Crystal record: Cs2Fe2Ta4O13 (C2/m)

The starting structure is that of K2Fe2Nb4O13 (C2/m), with Nb replaced by Ta, and K replaced by Cs.

VASP relaxed the atoms and the lattice in PBE+U, with PBE PAW potentials (O, Fe_pv, Cs_sv, Ta_pv), a 520 eV cutoff, Gaussian smearing of 0.05 eV, U = 5.3 eV on Fe d and 6×6×3 k-points along the computed cell's own vectors. r2SCAN was run once at that geometry, with no U, from the same starting spins. The spins are collinear and spin–orbit coupling is left out, so no moment has an orbital part. An atom's moment is the part within a sphere round it, so the atoms' moments needn't add up to the cell's. In a test, such moments on V to Ni lay typically 0.2 to 0.4 μB from measured ordered moments. In a test, a search of spin orders like the one below ended with antiparallel spins for three in four known antiferromagnets, and with parallel ones for seven in eight ferromagnets.

Computing times, on virtual CPUs of a shared server
Method | k-points | Work | Runs | Total CPU time
PBE+U (VASP) | 6×6×3 | 1 cell of 21 atoms, relaxed | 4 | 5.4 h
r2SCAN (VASP) | 6×6×3 | 1 cell of 21 atoms, fixed geometry | 1 | 1.7 h
A total includes any relaxation, mostly from another method's geometry, and further runs for band edges, spin states, other properties or references, whose cells and meshes can differ.

The PBE+U formation energy is against the pure elements, each relaxed by the same method but with no U on Fe. It includes the fitted corrections of Wang et al. (2021) that the Materials Project uses: −0.687 eV for each O and −2.256 eV for each Fe. In a test on known compounds, such values lay typically 0.05 eV per atom from measured enthalpies, and over 0.18 in one case of ten. It doesn't show whether the crystal is stable against other compounds.

Property | Method and value
Net spin moment of the 21-atom cell | PBE+U gives 8.00 μB, r2SCAN gives 8.00 μB
Formation energy | PBE+U gives −2.864 eV/atom
Volume | PBE+U gives 15.35 Å³ per atom

In PBE+U the state given has parallel spins, and a gap at the computed k-points. Its spins started with sizes of 5 μB on Fe. The crystal was first relaxed from a start with parallel spins, and one other pattern of signs was then tried at that geometry. The first state is the one given. The other had antiparallel spins that cancel, and lay within 1 meV per atom of Fe of it, above or below. So small a difference leaves the true order open. The relaxation kept the symmetry of the atoms and their starting spins. Any distortions of under 0.02 Å were then averaged out.

The crystal is monoclinic, C2/m (No. 12), with a = 17.328 Å, b = 3.966 Å, c = 9.597 Å, β = 102.1°. These and the sites are of the conventional cell, and the computed one has 21 atoms.

Element | Site | Position | Spin moment in PBE+U (μB) | Spin moment in r2SCAN (μB)
O | 4i | 0.3778, 0, 0.3930 | 0.02 | 0.03
O | 2c | 0, 0, 1/2 | 0.00 | 0.00
O | 4i | 0.2974, 0, 0.0585 | 0.01 | 0.02
O | 4i | 0.1606, 0, 0.4267 | 0.02 | 0.05
O | 4i | 0.0802, 0, 0.7964 | 0.00 | 0.01
O | 4i | 0.2216, 0, 0.7370 | 0.03 | 0.06
O | 4i | 0.1417, 0, 0.1043 | 0.02 | 0.04
Fe | 4i | 0.2355, 0, 0.2930 | 3.74 | 3.64
Cs | 4i | 0.5479, 0, 0.2321 | 0.00 | 0.00
Ta | 4i | 0.8265, 0, 0.0669 | 0.01 | 0.00
Ta | 4i | 0.1151, 0, 0.5862 | 0.02 | 0.02